Computed properties of BaSr2SnC (P4/mmm)

This crystal was derived from BaSr2SnN (P4/mmm) by replacing N by C.

The geometry is from r2SCAN (our DFT code, 500 eV cutoff) under symmetry constraints. Values from the hybrid HSE06 (our DFT code) follow a separate relaxation.

Computing times, on virtual CPUs of a shared AMD EPYC server
Method | k-points | One run
r2SCAN (our DFT code) | 7×7×7 | 39 s on 1 CPU
r2SCAN (VASP) | 7×7×7 | not given
r2SCAN-L (VASP) | 7×7×7 | not given
LAK (VASP) | 7×7×7 | not given
HSE06 (our DFT code) | 7×7×7 | 30 s on 6 CPUs
One run is the wall time to compute the 5-atom cell from scratch, at fixed geometry with those k-points, plus any analysis of its bands, orbitals and charges, which differs between methods.

The formation energy's elemental references include diamond-cubic C. The plasma energy is the unscreened one, from the bands' slopes on the Fermi surface, which was sampled on a fine grid of its own, and not on the k-mesh. It is not the plasmon's energy, which is shifted by transitions between bands. Among metals that have been measured, Drude fits to optical data mostly come within 10% of such values for simple and noble metals. They are up to about 40% lower for transition metals and their compounds, and lower still for strongly correlated ones. The mean over directions is a root mean square, and can be far from the value in any one direction: here the values in the basal plane and along c differ by a factor of up to 3.0. The product ρλ of resistivity and mean free path follows from the Fermi surface alone, which was sampled on a fine grid of its own, and not on the k-mesh. It assumes one mean free path λ for all electrons, and gives neither ρ nor λ by itself. The smaller it is, the less resistivity a thin film's or wire's surfaces add. As a guide to real films it is rough: among metals that have been measured, fits to resistivity against thickness match it for some, and are larger for most, at times tenfold. The mean over directions is a harmonic one, and can be far from the value in any one direction: here the values in the basal plane and along c differ by a factor of up to 4.5. HSE06 tends to make a metal's bands too wide and its moments too large, so a GGA is often nearer to measurement.

The crystal is tetragonal (P4/mmm). Its primitive cell in extended XYZ format, in Å:
5
Lattice="5.5733 0 0 0 5.5733 0 0 0 5.1226" pbc="T T T"
C 0 0 2.561
Sr 0 2.787 2.561
Sr 2.787 0 2.561
Sn 2.787 2.787 0
Ba 0 0 0

At 0 K, local-orbital PBEsol in the program CP2K finds no imaginary vibration at the zone centre, though the machine-learned potential MACE-MPA-0 finds it unstable, with imaginary vibration at the zone centre (down to 45i cm⁻¹).

Formation energy (eV/atom): r2SCAN gives −0.100, HSE06 gives 0.054
Volume per atom (Å³): r2SCAN gives 31.82, HSE06 gives 31.47
Drude plasma energy (mean over directions), in eV: r2SCAN gives 3.74
Resistivity times mean free path, ρλ (mean over directions), in 10⁻¹⁶ Ω m²: r2SCAN gives 19.6

It has no band gap in r2SCAN, and the states at the Fermi level are mainly Sn p and C p. It has none in HSE06 either.